Orthorhombic Li4TeSeO8 from first principles

This crystal was built from Li2SO4 (Cmcm) by replacing S by Se, then replacing 50% of the Se by Te in an ordered pattern.

We optimised the atoms and lattice with plane-wave PBEsol in VASP, keeping the symmetry. We then ran the hybrid HSE06@PBE (GPAW) on the result. For comparison we relaxed it with the machine-learned potential SevenNet-0 and r2SCAN (VASP).

Computing times, on virtual CPUs of a shared server
Method | k-points | One run
PBEsol (VASP) | 6×6×4 | not given
r2SCAN (VASP) | 6×6×4 | not given
HSE06@PBE (GPAW) | 3×3×3 | 2.1 min on 4 CPUs
SevenNet-0 | n/a | under 1 s on 1 CPU
One run is the wall time to compute the 14-atom cell from scratch, at fixed geometry with those k-points, plus any analysis of its bands, orbitals and charges, which differs between methods.

Spin-orbit coupling is left out of the properties listed below, though the crystal holds Te.

data_Li4TeSeO8
_symmetry_space_group_name_H-M 'Amm2'
_symmetry_Int_Tables_number 38
_cell_length_a 6.274
_cell_length_b 5.839
_cell_length_c 8.742
_cell_angle_alpha 90
_cell_angle_beta 90
_cell_angle_gamma 90
loop_
_atom_site_label
_atom_site_fract_x
_atom_site_fract_y
_atom_site_fract_z
Li1 0.2504 0 0.4986
Li2 0.5 0 0.1629
Li3 0 0 0.832
O1 0.5 0.2775 0.4767
O2 0.2855 0 0.7429
O3 0 0.2425 0.0133
O4 0.2377 0 0.2691
Te1 0 0 0.149
Se1 0.5 0 0.8549

Te has 4 O at 1.82 to 1.85 Å; Se has 4 O at 1.66 to 1.68 Å.

Band gap (eV): PBEsol gives 2.46, HSE06@PBE gives 4.38, r2SCAN gives 3.29
Formation energy (eV/atom): PBEsol gives −1.466, SevenNet-0 gives −1.435, r2SCAN gives −1.552
Volume per atom (Å³): PBEsol gives 11.44, SevenNet-0 gives 11.98, r2SCAN gives 11.40
Harmonic-mean electron mass (m_e): PBEsol gives 0.692, r2SCAN gives 0.723

In PBEsol the gap is indirect; the valence edge is mainly O p.

At 0 K, SevenNet-0 finds almost no stiffness against one strain. Its PBEsol energy of mixing from Li2SeO4 and Li2TeO4 in the Cmcm structure is +7 meV/atom.